Crystal record: In6Se3S5 (R3m)

The starting structure is that of In3S4 (Fd-3m), with 3/8 of the S replaced by Se in one ordered arrangement.

How was it computed?
Our DFT code relaxed the cell in r2SCAN, with our DFT code's soft PAW datasets, plane waves to 500 eV, Gaussian smearing of 0.1 eV. A copy was also relaxed with PBEsol (our DFT code), the machine-learned potential PET-OMAD-S and the hybrid HSE06 (our DFT code).

Computing times, on virtual CPUs of a shared AMD EPYC server
Method | k-points | One run
r2SCAN (our DFT code) | 5×5×5 | 2.5 min on 1 CPU
r2SCAN (VASP) | 5×5×5 | not given
PBEsol (our DFT code) | 5×5×5 | 70 s on 1 CPU
MS-PBEl (VASP) | 5×5×5 | not given
LAK (VASP) | 5×5×5 | not given
HSE06 (our DFT code) | 5×5×5 | 2 min on 8 CPUs
PET-OMAD-S | n/a | under 1 s on 1 CPU
One run is the wall time to compute the 14-atom cell from scratch, at fixed geometry with those k-points, plus any analysis of its bands, orbitals and charges, which differs between methods.

The formation energy's elemental references include the S8 molecule. HSE06 tends to make a metal's bands too wide and its moments too large, so a GGA is often nearer to measurement. The density of states is a broadened average over interpolated bands, and can be 20% or more from the value at the Fermi level itself.

What does the calculation predict?
Property | r2SCAN | PBEsol | PET-OMAD-S | HSE06
Formation energy (eV/atom) | −0.661 | −0.499 | −0.507 | −0.559
Bulk modulus (GPa) | n/a | 56 | 57 | n/a
Density of states within 0.4 eV of E_F (states/eV per atom) | 0.32 | 0.32 | n/a | 0.28
Shear modulus (GPa) | n/a | 9 | 18 | n/a

What is known of its stability?
At 0 K, PBEsol finds no imaginary vibration at the zone centre.

Where are the atoms?
Trigonal, R3m (No. 160, hexagonal axes), with a = 7.951 Å, c = 19.571 Å
S 3a (0, 0, 0.3629), 9b (0.3082, 0.1541, 0.0395), 3a (0, 0, 0.8866)
Se 9b (0.1570, 0.3140, 0.2110)
In 3a (0, 0, 0.7528), 9b (0.3431, 0.1716, 0.2943), 3a (0, 0, 0.1215), 3a (0, 0, 0.4917)